Crystal record: CaFe3V4O12 (C2/m)

The starting structure is that of CaMn3V4O12 (Im-3), with Mn replaced by Fe.

Method
VASP relaxed the atoms and the lattice in PBE+U, with PBE PAW potentials (O, Ca_pv, V_pv, Fe_pv), a 520 eV cutoff, Gaussian smearing of 0.05 eV, U = 3.25 eV on V d, U = 5.3 eV on Fe d and 4×4×4 k-points along the computed cell's own vectors. r2SCAN was run once at that geometry, with no U, from the same starting spins. The spins are collinear and spin–orbit coupling is left out, so no moment has an orbital part. An atom's moment is the part within a sphere round it, so the atoms' moments needn't add up to the cell's. In a test, such moments on V to Ni lay typically 0.2 to 0.4 μB from measured ordered moments. In a test, a search of spin orders like the one below ended with antiparallel spins for three in four known antiferromagnets, and with parallel ones for seven in eight ferromagnets.

Computing times, on virtual CPUs of a shared Intel Xeon server
Method | k-points | Work | Runs | Total CPU time
PBE+U (VASP) | 4×4×4 | 1 cell of 20 atoms, relaxed | 9 | 12 h
r2SCAN (VASP) | 4×4×4 | 1 cell of 20 atoms, fixed geometry | 1 | 4.7 h
A total includes any relaxation, mostly from another method's geometry, and further runs for band edges, spin states, other properties or references, whose cells and meshes can differ.

The relaxed crystal lies within 0.1 Å of the higher symmetry Immm. In a test of crystals so near a higher symmetry, about one in twenty had stopped over 1 meV per atom short of its minimum. The PBE+U formation energy is against the pure elements, each relaxed by the same method but with no U on V or Fe. It includes the fitted corrections of Wang et al. (2021) that the Materials Project uses: −0.687 eV for each O, −1.700 eV for each V and −2.256 eV for each Fe. In a test on known compounds, such values lay typically 0.05 eV per atom from measured enthalpies, and over 0.18 in one case of ten. It doesn't show whether the crystal is stable against other compounds.

Structure
The crystal is monoclinic, C2/m (No. 12), with a = 10.572 Å, b = 7.479 Å, c = 7.492 Å, β = 134.6°. These and the sites are of the conventional cell, and the computed one has 20 atoms.

Element | Site | Position | Spin moment in PBE+U (μB) | Spin moment in r2SCAN (μB)
O | 8j | 0.4968, 0.2002, 0.1845 | −0.01 | 0.00
O | 4i | 0.1831, 0, 0.4735 | 0.01 | 0.05
O | 4i | 0.8144, 0, 0.1057 | −0.01 | 0.02
O | 8j | 0.3001, 0.1916, 0.3041 | 0.02 | 0.01
Ca | 2a | 0, 0, 0 | 0.00 | 0.01
V | 4e | 1/4, 1/4, 0 | 1.04 | 1.09
V | 4f | 1/4, 1/4, 1/2 | −0.99 | −1.00
Fe | 2b | 0, 1/2, 0 | 3.70 | 3.61
Fe | 2c | 0, 0, 1/2 | 3.73 | 3.70
Fe | 2d | 0, 1/2, 1/2 | −3.71 | −3.67

Results
Property | Method and value
Net spin moment of the 20-atom cell | PBE+U gives 4.00 μB, r2SCAN gives 4.16 μB
Formation energy | PBE+U gives −2.282 eV/atom
Volume | PBE+U gives 10.54 Å³ per atom

In PBE+U the state given has antiparallel spins that don't cancel, and a gap at the computed k-points. Its spins started with sizes of 3 μB on V and 5 μB on Fe. The crystal was first relaxed from a start with parallel spins, and two other patterns of signs were then tried at that geometry. The lower lay 90 meV per atom of Fe or V below the first state, so it was relaxed in its turn and is the one given. The first had parallel spins, with a net moment of 16.00 μB for this cell. An order that wasn't tried may lie lower. The relaxation kept the symmetry of the atoms and their starting spins. Any distortions of under 0.02 Å were then averaged out. The crystal started in the space group Im-3 and ended in C2/m. That change may belong to this one state at 0 K, and need not be seen in a sample.